Relaxed structures: TaVN

Films of TaVN with (100) faces were cut to different thicknesses. Each has the bulk's composition, and bare surfaces. Indices refer to the conventional cell of the ordered crystal (P4/nmm). The in-plane lattice was held at the bulk's, and all atoms relaxed.

The (100) surface of TaVN (P4/nmm), 4.6 Å film, relaxed in PBEsol (VASP):
9
Lattice="3.0473 0 0 0 7.3488 0 0 0 16.0475" pbc="T T F"
N 0 2.645 6.467
V 0 0.732 6.592
Ta 0 4.644 6.607
Ta 1.524 2.552 8.024
N 1.524 4.806 8.024
V 1.524 6.892 8.024
Ta 0 4.644 9.441
V 0 0.732 9.455
N 0 2.645 9.58

The (100) surface of TaVN (P4/nmm), 6.1 Å film, spin-polarized, relaxed in PBEsol (VASP):
12
Lattice="3.0473 0 0 0 7.3488 0 0 0 17.5713" pbc="T T F"
N 0 2.613 6.496
V 0 0.68 6.555
Ta 0 4.643 6.601
Ta 1.524 2.458 8.03
N 1.524 4.686 8.001
V 1.524 6.758 8.01
Ta 0 4.891 9.541
V 0 0.591 9.561
N 0 2.663 9.57
Ta 1.524 2.706 10.97
V 1.524 6.669 11.016
N 1.524 4.735 11.076

The (100) surface of TaVN (P4/nmm), 7.6 Å film, relaxed in PBEsol (VASP):
15
Lattice="3.0473 0 0 0 7.3488 0 0 0 19.095" pbc="T T F"
V 0 0.715 6.547
N 0 2.631 6.461
Ta 0 4.634 6.597
Ta 1.524 2.486 8.015
N 1.524 4.726 8.038
V 1.524 6.797 7.97
V 0 0.657 9.548
N 0 2.709 9.548
Ta 0 4.991 9.548
Ta 1.524 2.486 11.08
N 1.524 4.726 11.057
V 1.524 6.797 11.125
V 0 0.715 12.548
Ta 0 4.634 12.498
N 0 2.631 12.634
